Relaxed structures: Sc2BC2

Biaxial strain was applied to Sc2BC2 in the (001) plane. Positive strain is tensile. The atoms and the rest of the lattice relaxed, so that the only stress is the imposed one.

Sc2BC2 (I4/mmm), relaxed in PBEsol (VASP):
{"group": "I4/mmm", "cell": {"a": 3.301, "c": 10.611}, "sites": [["B", "2a", 0, 0, 0], ["C", "4e", 0, 0, 0.1398], ["Sc", "4e", 0, 0, 0.3485]]}

Sc2BC2 (I4/mmm), -0.75% biaxial strain in the (001) plane, relaxed in PBEsol (VASP):
{"group": "I4/mmm", "cell": {"a": 3.277, "c": 10.625}, "sites": [["B", "2a", 0, 0, 0], ["C", "4e", 0, 0, 0.1397], ["Sc", "4e", 0, 0, 0.3488]]}

Sc2BC2 (I4/mmm), +0.75% biaxial strain in the (001) plane, relaxed in PBEsol (VASP):
{"group": "I4/mmm", "cell": {"a": 3.326, "c": 10.598}, "sites": [["B", "2a", 0, 0, 0], ["C", "4e", 0, 0, 0.1399], ["Sc", "4e", 0, 0, 0.3482]]}

Sc2BC2 (I4/mmm), +1.5% biaxial strain in the (001) plane, relaxed in PBEsol (VASP):
{"group": "I4/mmm", "cell": {"a": 3.351, "c": 10.585}, "sites": [["B", "2a", 0, 0, 0], ["C", "4e", 0, 0, 0.1401], ["Sc", "4e", 0, 0, 0.3479]]}

Sc2BC2 (I4/mmm), +1.5% biaxial strain in the (001) plane, relaxed in r2SCAN (VASP):
{"group": "I4/mmm", "cell": {"a": 3.391, "c": 10.647}, "sites": [["B", "2a", 0, 0, 0], ["C", "4e", 0, 0, 0.1387], ["Sc", "4e", 0, 0, 0.3469]]}

Sc2BC2 (I4/mmm), +1.5% biaxial strain in the (001) plane, relaxed in LDA (CP2K):
{"group": "I4/mmm", "cell": {"a": 3.317, "c": 10.473}, "sites": [["B", "2a", 0, 0, 0], ["C", "4e", 0, 0, 0.1402], ["Sc", "4e", 0, 0, 0.3484]]}

Sc2BC2 (I4/mmm), +1.5% biaxial strain in the (001) plane, other dimensions held, relaxed in PBEsol (VASP):
{"group": "I4/mmm", "cell": {"a": 3.351, "c": 10.611}, "sites": [["B", "2a", 0, 0, 0], ["C", "4e", 0, 0, 0.1399], ["Sc", "4e", 0, 0, 0.3477]]}
